Crystal record: NaAu2Ag2P4 (P-3m1)

NaAu2Ag2P4 was derived from NaAu2Cu2P4 (P-3m1; itself made from NaCu4S4 by substitution) by replacing Cu by Ag.

How was it computed?
We optimised the atoms and lattice with plane-wave LDA in VASP, keeping the symmetry. For comparison we relaxed it with the machine-learned potential PET-OMat-S.

Computing times, on virtual CPUs of a shared server
Method | k-points | One run
LDA (VASP) | 9×9×3 | 4 min on 1 CPU
PET-OMat-S | n/a | under 1 s on 1 CPU
One run is the wall time to compute the 9-atom cell from scratch, at fixed geometry with those k-points, plus any analysis of its bands, orbitals and charges, which differs between methods.

The density of states is a broadened average over interpolated bands, and can be 20% or more from the value at the Fermi level itself. The formation energy's elemental references include orthorhombic P.

Where are the atoms?
The crystal is trigonal (P-3m1). Its primitive cell in extended XYZ format, in Å:
9
Lattice="4.0642 0 0 -2.0321 3.5197 0 0 0 12.5212" pbc="T T T"
Na 0 0 6.261
P 0 0 11.512
P 0 0 1.009
P 2.032 1.173 8.305
P 0 2.346 4.216
Ag 2.032 1.173 10.755
Ag 0 2.346 1.766
Au 0 2.346 8.303
Au 2.032 1.173 4.218

What does the calculation predict?
Property | LDA | PET-OMat-S
Formation energy (eV/atom) | 0.026 | −0.004
Volume per atom (Å³) | 19.90 | 21.58
Density of states at E_F (states/eV per atom) | 0.40 | n/a

It has no band gap in LDA.

What is known of its stability?
At 0 K, PET-OMat-S finds almost no stiffness against one strain. In LDA it is unstable against its elements.